Hexagonal CdAl2HfO6 from first principles

CdAl2HfO6 was built from CdGa2HfO6 (P-6m2; itself made from YScO3 by substitution) by replacing Ga by Al.

r2SCAN: meta-GGA DFT (VASP), gave the structure
PBEsol: plane-wave DFT (VASP), relaxed for itself
SevenNet-0: machine-learned potential, relaxed for itself
LDA: plane-wave DFT (GPAW), relaxed for itself

Computing times, on virtual CPUs of a shared Intel Xeon server
Method | k-points | One run
r2SCAN (VASP) | 10×10×2 | not given
PBEsol (VASP) | 10×10×2 | not given
LDA (GPAW) | 10×10×2 | 3.1 min on 2 CPUs
mBEEF (VASP) | 10×10×2 | not given
SevenNet-0 | n/a | under 1 s on 1 CPU
One run is the wall time to compute the 10-atom cell from scratch, at fixed geometry with those k-points, plus any analysis of its bands, orbitals and charges, which differs between methods.

A machine-learned potential finds that this structure, once disturbed, distorts and gains at least 442 meV per atom. Optical values are for the mean permittivity over polarisations, from direct transitions, broadened by 0.1 eV or more, and lack excitons, local fields and phonons. They have a k-mesh of their own (16×16×4), which can leave them a few per cent off. Free electrons have Gaussian fillings of 0.2 eV here, and an assumed damping of 0.1 eV. In tests on transparent crystals, the index at 589 nm was typically 11% too high in PBEsol and 6% too high in r2SCAN. In tests on known metals, the reflectance of orange or red light was typically 5 points off, but up to 30 in coloured ones such as copper and gold. In tests on known crystals, the index and extinction at 193 nm were typically 0.1 off, and at times 0.6. The density of states is a broadened average over interpolated bands, and can be 20% or more from the value at the Fermi level itself.

The crystal is hexagonal, P-6m2 (No. 187), with a = 3.351 Å, c = 12.639 Å. Its sites are O 2i (2/3, 1/3, 0.3393), 1b (0, 0, 1/2), 1a (0, 0, 0), 2h (1/3, 2/3, 0.2035); Al 2g (0, 0, 0.2491); Cd 1c (1/3, 2/3, 0); Hf 1f (2/3, 1/3, 1/2).

Property | Method and value
Formation energy (eV/atom) | r2SCAN gives −2.336, PBEsol gives −2.188, SevenNet-0 gives −2.171, LDA gives −2.410
Volume per atom (Å³) | r2SCAN gives 12.29, PBEsol gives 12.22, SevenNet-0 gives 12.60, LDA gives 11.81
Reflectance at 589 nm (%) | r2SCAN gives 6.8, PBEsol gives 9.9
Refractive index at 589 nm | r2SCAN gives 1.69, PBEsol gives 1.89
Extinction coefficient at 193 nm | r2SCAN gives 0.60, PBEsol gives 0.84
Density of states at E_F (states/eV per atom) | r2SCAN gives 0.09, PBEsol gives 0.10, LDA gives 0.10

It has no band gap in r2SCAN, and the states at the Fermi level are mainly O p and Hf d.

At 0 K, SevenNet-0 finds it unstable, with imaginary vibration at the zone centre (down to 272i cm⁻¹).